Relaxed structures: NbW2Mo8

Biaxial strain was applied to NbW2Mo8 in the (010) plane. Positive strain is tensile. Indices refer to the conventional cell of the ordered crystal (C2/m). The atoms and the rest of the lattice relaxed, so that the only stress is the imposed one.

NbW2Mo8 (C2/m), relaxed in r2SCAN:
{"group": "C2/m", "cell": {"a": 10.01, "b": 3.166, "c": 11.422, "beta": 105.29}, "sites": [["Mo", "4i", 0.0468, 0.5, 0.8155], ["Mo", "4i", 0.1364, 0.5, 0.4544], ["Mo", "4i", 0.1815, 0, 0.2741], ["Mo", "4i", 0.2292, 0.5, 0.0928], ["Nb", "2a", 0, 0, 0], ["W", "4i", 0.0908, 0, 0.6356]]}

NbW2Mo8 (C2/m), relaxed in PBEsol:
{"group": "C2/m", "cell": {"a": 9.948, "b": 3.145, "c": 11.344, "beta": 105.25}, "sites": [["Mo", "4i", 0.0468, 0.5, 0.816], ["Mo", "4i", 0.1364, 0.5, 0.4543], ["Mo", "4i", 0.1815, 0, 0.274], ["Mo", "4i", 0.2289, 0.5, 0.0926], ["Nb", "2a", 0, 0, 0], ["W", "4i", 0.0908, 0, 0.6358]]}

NbW2Mo8 (C2/m), relaxed in HSE06:
{"group": "C2/m", "cell": {"a": 9.966, "b": 3.151, "c": 11.375, "beta": 105.28}, "sites": [["Mo", "4i", 0.0469, 0.5, 0.8156], ["Mo", "4i", 0.1367, 0.5, 0.4542], ["Mo", "4i", 0.1812, 0, 0.2739], ["Mo", "4i", 0.2295, 0.5, 0.0929], ["Nb", "2a", 0, 0, 0], ["W", "4i", 0.0908, 0, 0.6357]]}

NbW2Mo8 (C2/m), relaxed in HSE03:
{"group": "C2/m", "cell": {"a": 9.97, "b": 3.153, "c": 11.379, "beta": 105.29}, "sites": [["Mo", "4i", 0.0469, 0.5, 0.8156], ["Mo", "4i", 0.1367, 0.5, 0.4542], ["Mo", "4i", 0.1812, 0, 0.2739], ["Mo", "4i", 0.2295, 0.5, 0.0929], ["Nb", "2a", 0, 0, 0], ["W", "4i", 0.0908, 0, 0.6357]]}

NbW2Mo8 (C2/m), -0.8% biaxial strain in the (010) plane, relaxed in r2SCAN:
{"group": "C2/m", "cell": {"a": 9.93, "b": 3.182, "c": 11.33, "beta": 105.28}, "sites": [["Mo", "4i", 0.0468, 0.5, 0.8157], ["Mo", "4i", 0.1364, 0.5, 0.4544], ["Mo", "4i", 0.1814, 0, 0.274], ["Mo", "4i", 0.2291, 0.5, 0.0927], ["Nb", "2a", 0, 0, 0], ["W", "4i", 0.0908, 0, 0.6357]]}

NbW2Mo8 (C2/m), -0.8% biaxial strain in the (010) plane, relaxed in PBEsol:
{"group": "C2/m", "cell": {"a": 9.869, "b": 3.163, "c": 11.253, "beta": 105.25}, "sites": [["Mo", "4i", 0.0467, 0.5, 0.8162], ["Mo", "4i", 0.1364, 0.5, 0.4543], ["Mo", "4i", 0.1815, 0, 0.2739], ["Mo", "4i", 0.2288, 0.5, 0.0925], ["Nb", "2a", 0, 0, 0], ["W", "4i", 0.0908, 0, 0.6358]]}

NbW2Mo8 (C2/m), -0.8% biaxial strain in the (010) plane, relaxed in HSE06:
{"group": "C2/m", "cell": {"a": 9.886, "b": 3.167, "c": 11.285, "beta": 105.29}, "sites": [["Mo", "4i", 0.0468, 0.5, 0.8158], ["Mo", "4i", 0.1367, 0.5, 0.4542], ["Mo", "4i", 0.1811, 0, 0.2738], ["Mo", "4i", 0.2294, 0.5, 0.0928], ["Nb", "2a", 0, 0, 0], ["W", "4i", 0.0908, 0, 0.6357]]}

NbW2Mo8 (C2/m), -0.8% biaxial strain in the (010) plane, relaxed in HSE03:
{"group": "C2/m", "cell": {"a": 9.89, "b": 3.169, "c": 11.289, "beta": 105.29}, "sites": [["Mo", "4i", 0.0468, 0.5, 0.8158], ["Mo", "4i", 0.1367, 0.5, 0.4542], ["Mo", "4i", 0.1812, 0, 0.2738], ["Mo", "4i", 0.2294, 0.5, 0.0928], ["Nb", "2a", 0, 0, 0], ["W", "4i", 0.0908, 0, 0.6357]]}

NbW2Mo8 (C2/m), -1.6% biaxial strain in the (010) plane, relaxed in r2SCAN:
{"group": "C2/m", "cell": {"a": 9.85, "b": 3.2, "c": 11.239, "beta": 105.28}, "sites": [["Mo", "4i", 0.0467, 0.5, 0.8159], ["Mo", "4i", 0.1365, 0.5, 0.4543], ["Mo", "4i", 0.1814, 0, 0.274], ["Mo", "4i", 0.229, 0.5, 0.0926], ["Nb", "2a", 0, 0, 0], ["W", "4i", 0.0908, 0, 0.6357]]}

NbW2Mo8 (C2/m), -1.6% biaxial strain in the (010) plane, relaxed in PBEsol:
{"group": "C2/m", "cell": {"a": 9.789, "b": 3.181, "c": 11.163, "beta": 105.25}, "sites": [["Mo", "4i", 0.0467, 0.5, 0.8163], ["Mo", "4i", 0.1365, 0.5, 0.4543], ["Mo", "4i", 0.1815, 0, 0.2739], ["Mo", "4i", 0.2286, 0.5, 0.0923], ["Nb", "2a", 0, 0, 0], ["W", "4i", 0.0908, 0, 0.6359]]}

NbW2Mo8 (C2/m), -1.6% biaxial strain in the (010) plane, relaxed in HSE06:
{"group": "C2/m", "cell": {"a": 9.806, "b": 3.184, "c": 11.194, "beta": 105.29}, "sites": [["Mo", "4i", 0.0467, 0.5, 0.816], ["Mo", "4i", 0.1368, 0.5, 0.4542], ["Mo", "4i", 0.1811, 0, 0.2737], ["Mo", "4i", 0.2293, 0.5, 0.0927], ["Nb", "2a", 0, 0, 0], ["W", "4i", 0.0908, 0, 0.6358]]}

NbW2Mo8 (C2/m), -1.6% biaxial strain in the (010) plane, relaxed in HSE03:
{"group": "C2/m", "cell": {"a": 9.81, "b": 3.186, "c": 11.198, "beta": 105.29}, "sites": [["Mo", "4i", 0.0467, 0.5, 0.816], ["Mo", "4i", 0.1368, 0.5, 0.4542], ["Mo", "4i", 0.1811, 0, 0.2738], ["Mo", "4i", 0.2293, 0.5, 0.0926], ["Nb", "2a", 0, 0, 0], ["W", "4i", 0.0908, 0, 0.6358]]}

NbW2Mo8 (C2/m), -2.4% biaxial strain in the (010) plane, relaxed in r2SCAN:
{"group": "C2/m", "cell": {"a": 9.77, "b": 3.219, "c": 11.147, "beta": 105.28}, "sites": [["Mo", "4i", 0.0467, 0.5, 0.8161], ["Mo", "4i", 0.1365, 0.5, 0.4543], ["Mo", "4i", 0.1814, 0, 0.2739], ["Mo", "4i", 0.2289, 0.5, 0.0925], ["Nb", "2a", 0, 0, 0], ["W", "4i", 0.0908, 0, 0.6358]]}

NbW2Mo8 (C2/m), -2.4% biaxial strain in the (010) plane, relaxed in PBEsol:
{"group": "C2/m", "cell": {"a": 9.71, "b": 3.201, "c": 11.072, "beta": 105.25}, "sites": [["Mo", "4i", 0.0467, 0.5, 0.8165], ["Mo", "4i", 0.1366, 0.5, 0.4543], ["Mo", "4i", 0.1814, 0, 0.2738], ["Mo", "4i", 0.2285, 0.5, 0.0922], ["Nb", "2a", 0, 0, 0], ["W", "4i", 0.0907, 0, 0.6359]]}

NbW2Mo8 (C2/m), -2.4% biaxial strain in the (010) plane, relaxed in HSE06:
{"group": "C2/m", "cell": {"a": 9.726, "b": 3.202, "c": 11.103, "beta": 105.29}, "sites": [["Mo", "4i", 0.0467, 0.5, 0.8162], ["Mo", "4i", 0.1368, 0.5, 0.4542], ["Mo", "4i", 0.181, 0, 0.2737], ["Mo", "4i", 0.2293, 0.5, 0.0925], ["Nb", "2a", 0, 0, 0], ["W", "4i", 0.0908, 0, 0.6358]]}

NbW2Mo8 (C2/m), -2.4% biaxial strain in the (010) plane, relaxed in HSE03:
{"group": "C2/m", "cell": {"a": 9.73, "b": 3.204, "c": 11.107, "beta": 105.29}, "sites": [["Mo", "4i", 0.0467, 0.5, 0.8162], ["Mo", "4i", 0.1368, 0.5, 0.4542], ["Mo", "4i", 0.1811, 0, 0.2737], ["Mo", "4i", 0.2292, 0.5, 0.0925], ["Nb", "2a", 0, 0, 0], ["W", "4i", 0.0908, 0, 0.6358]]}

NbW2Mo8 (C2/m), -2.4% biaxial strain in the (010) plane, other dimensions held, relaxed in r2SCAN:
{"group": "C2/m", "cell": {"a": 9.77, "b": 3.166, "c": 11.147, "beta": 105.28}, "sites": [["Mo", "4i", 0.0467, 0.5, 0.8163], ["Mo", "4i", 0.1366, 0.5, 0.4543], ["Mo", "4i", 0.1814, 0, 0.2738], ["Mo", "4i", 0.2288, 0.5, 0.0924], ["Nb", "2a", 0, 0, 0], ["W", "4i", 0.0907, 0, 0.6358]]}

NbW2Mo8 (C2/m), -2.4% biaxial strain in the (010) plane, other dimensions held, relaxed in PBEsol:
{"group": "C2/m", "cell": {"a": 9.71, "b": 3.145, "c": 11.072, "beta": 105.25}, "sites": [["Mo", "4i", 0.0466, 0.5, 0.8166], ["Mo", "4i", 0.1366, 0.5, 0.4542], ["Mo", "4i", 0.1815, 0, 0.2737], ["Mo", "4i", 0.2285, 0.5, 0.0922], ["Nb", "2a", 0, 0, 0], ["W", "4i", 0.0907, 0, 0.636]]}

NbW2Mo8 (C2/m), -2.4% biaxial strain in the (010) plane, other dimensions held, relaxed in HSE06:
{"group": "C2/m", "cell": {"a": 9.726, "b": 3.152, "c": 11.103, "beta": 105.29}, "sites": [["Mo", "4i", 0.0467, 0.5, 0.8163], ["Mo", "4i", 0.1369, 0.5, 0.4541], ["Mo", "4i", 0.1811, 0, 0.2736], ["Mo", "4i", 0.2292, 0.5, 0.0925], ["Nb", "2a", 0, 0, 0], ["W", "4i", 0.0908, 0, 0.6359]]}

NbW2Mo8 (C2/m), -2.4% biaxial strain in the (010) plane, other dimensions held, relaxed in HSE03:
{"group": "C2/m", "cell": {"a": 9.73, "b": 3.153, "c": 11.107, "beta": 105.29}, "sites": [["Mo", "4i", 0.0467, 0.5, 0.8163], ["Mo", "4i", 0.1368, 0.5, 0.4541], ["Mo", "4i", 0.1811, 0, 0.2736], ["Mo", "4i", 0.2291, 0.5, 0.0925], ["Nb", "2a", 0, 0, 0], ["W", "4i", 0.0908, 0, 0.6359]]}
